Relaxed structures: Pt4In

In Pt4In, every Pt atom was replaced by Ni, Pd or Au. Each began in the structure of Pt4In, and the atoms and the lattice relaxed within its symmetry.

Pt4In (Imma), relaxed in PBEsol:
{"group": "Imma", "cell": {"a": 4.172, "b": 5.538, "c": 13.875}, "sites": [["In", "4e", 0, 0.25, 0.6049], ["Pt", "4a", 0, 0, 0], ["Pt", "4e", 0, 0.25, 0.3982], ["Pt", "8h", 0, 0.0073, 0.1931]]}

Pt4In (Imma), relaxed in r2SCAN+rVV10:
{"group": "Imma", "cell": {"a": 4.169, "b": 5.544, "c": 13.937}, "sites": [["In", "4e", 0, 0.25, 0.3951], ["Pt", "4a", 0, 0, 0], ["Pt", "4e", 0, 0.25, 0.6008], ["Pt", "8h", 0, 0.0068, 0.8073]]}

Pt4In (Imma), relaxed in HSE06:
{"group": "Imma", "cell": {"a": 4.203, "b": 5.537, "c": 13.898}, "sites": [["In", "4e", 0, 0.25, 0.6051], ["Pt", "4a", 0, 0, 0], ["Pt", "4e", 0, 0.25, 0.398], ["Pt", "8h", 0, 0.007, 0.193]]}

Pt4In (Imma), relaxed in HSE03:
{"group": "Imma", "cell": {"a": 4.203, "b": 5.545, "c": 13.915}, "sites": [["In", "4e", 0, 0.25, 0.6051], ["Pt", "4a", 0, 0, 0], ["Pt", "4e", 0, 0.25, 0.3982], ["Pt", "8h", 0, 0.0071, 0.193]]}

Ni4In (Imma), spin-polarized, relaxed in PBEsol:
{"group": "Imma", "cell": {"a": 3.918, "b": 5.131, "c": 12.101}, "sites": [["In", "4e", 0, 0.25, 0.6064], ["Ni", "4a", 0, 0, 0], ["Ni", "4e", 0, 0.25, 0.388], ["Ni", "8h", 0, 0.0207, 0.1978]]}

Ni4In (Imma), spin-polarized, relaxed in r2SCAN+rVV10:
{"group": "Imma", "cell": {"a": 3.912, "b": 5.147, "c": 12.111}, "sites": [["In", "4e", 0, 0.25, 0.607], ["Ni", "4a", 0, 0, 0], ["Ni", "4e", 0, 0.25, 0.3894], ["Ni", "8h", 0, 0.0227, 0.1979]]}

Ni4In (Imma), spin-polarized, relaxed in HSE06 (doubtful):
{"group": "Imma", "cell": {"a": 4.067, "b": 5.255, "c": 12.126}, "sites": [["In", "4e", 0, 0.25, 0.6096], ["Ni", "4a", 0, 0, 0], ["Ni", "4e", 0, 0.25, 0.3871], ["Ni", "8h", 0, 0.0233, 0.1967]]}

Ni4In (Imma), spin-polarized, relaxed in HSE03 (doubtful):
{"group": "Imma", "cell": {"a": 4.07, "b": 5.251, "c": 12.134}, "sites": [["In", "4e", 0, 0.25, 0.6092], ["Ni", "4a", 0, 0, 0], ["Ni", "4e", 0, 0.25, 0.3865], ["Ni", "8h", 0, 0.022, 0.1967]]}

Pd4In (Imma), unstable to distortion according to a learned potential, relaxed in PBEsol:
{"group": "Imma", "cell": {"a": 4.293, "b": 5.424, "c": 13.421}, "sites": [["In", "4e", 0, 0.25, 0.6051], ["Pd", "4a", 0, 0, 0], ["Pd", "4e", 0, 0.25, 0.3959], ["Pd", "8h", 0, 0.0041, 0.1964]]}

Pd4In (Imma), unstable to distortion according to a learned potential, relaxed in r2SCAN+rVV10:
{"group": "Imma", "cell": {"a": 4.312, "b": 5.429, "c": 13.458}, "sites": [["In", "4e", 0, 0.25, 0.6052], ["Pd", "4a", 0, 0, 0], ["Pd", "4e", 0, 0.25, 0.397], ["Pd", "8h", 0, 0.0034, 0.1963]]}

Pd4In (Imma), unstable to distortion according to a learned potential, relaxed in HSE06:
{"group": "Imma", "cell": {"a": 4.347, "b": 5.448, "c": 13.521}, "sites": [["In", "4e", 0, 0.25, 0.3942], ["Pd", "4a", 0, 0, 0], ["Pd", "4e", 0, 0.25, 0.6022], ["Pd", "8h", 0, 0.0025, 0.8038]]}

Pd4In (Imma), unstable to distortion according to a learned potential, relaxed in HSE03:
{"group": "Imma", "cell": {"a": 4.35, "b": 5.452, "c": 13.532}, "sites": [["In", "4e", 0, 0.25, 0.6058], ["Pd", "4a", 0, 0, 0], ["Pd", "4e", 0, 0.25, 0.3977], ["Pd", "8h", 0, 0.0026, 0.1962]]}

Au4In (Imma), relaxed in HSE06 (doubtful: the k-mesh, or the interpolation on it, may be too coarse):
{"group": "Imma", "cell": {"a": 4.404, "b": 5.715, "c": 14.717}, "sites": [["Au", "4a", 0, 0, 0], ["Au", "4e", 0, 0.25, 0.3999], ["Au", "8h", 0, 0.0044, 0.1919], ["In", "4e", 0, 0.25, 0.6096]]}

Au4In (Imma), relaxed in HSE03 (doubtful: the k-mesh, or the interpolation on it, may be too coarse):
{"group": "Imma", "cell": {"a": 4.405, "b": 5.722, "c": 14.741}, "sites": [["Au", "4a", 0, 0, 0], ["Au", "4e", 0, 0.25, 0.4001], ["Au", "8h", 0, 0.0045, 0.1918], ["In", "4e", 0, 0.25, 0.6096]]}

Au4In (Imma), held on the lattice of Pt4In, relaxed in r2SCAN:
{"group": "Imma", "cell": {"a": 4.176, "b": 5.569, "c": 14.024}, "sites": [["Au", "4a", 0, 0, 0], ["Au", "4e", 0, 0.25, 0.5995], ["Au", "8h", 0, 0.0034, 0.8076], ["In", "4e", 0, 0.25, 0.3924]]}

Au4In (Imma), held on the lattice of Pt4In, relaxed in PBEsol:
{"group": "Imma", "cell": {"a": 4.172, "b": 5.538, "c": 13.876}, "sites": [["Au", "4a", 0, 0, 0], ["Au", "4e", 0, 0.25, 0.6004], ["Au", "8h", 0, 0.0035, 0.8073], ["In", "4e", 0, 0.25, 0.3925]]}

Au4In (Imma), held on the lattice of Pt4In, relaxed in r2SCAN+rVV10:
{"group": "Imma", "cell": {"a": 4.168, "b": 5.544, "c": 13.938}, "sites": [["Au", "4a", 0, 0, 0], ["Au", "4e", 0, 0.25, 0.4002], ["Au", "8h", 0, 0.0033, 0.1926], ["In", "4e", 0, 0.25, 0.6075]]}

Au4In (Imma), held on the lattice of Pt4In, relaxed in HSE06:
{"group": "Imma", "cell": {"a": 4.202, "b": 5.537, "c": 13.901}, "sites": [["Au", "4a", 0, 0, 0], ["Au", "4e", 0, 0.25, 0.3989], ["Au", "8h", 0, 0.0029, 0.193], ["In", "4e", 0, 0.25, 0.6074]]}

Au4In (Imma), held on the lattice of Pt4In, relaxed in HSE03:
{"group": "Imma", "cell": {"a": 4.203, "b": 5.544, "c": 13.917}, "sites": [["Au", "4a", 0, 0, 0], ["Au", "4e", 0, 0.25, 0.399], ["Au", "8h", 0, 0.003, 0.193], ["In", "4e", 0, 0.25, 0.6074]]}
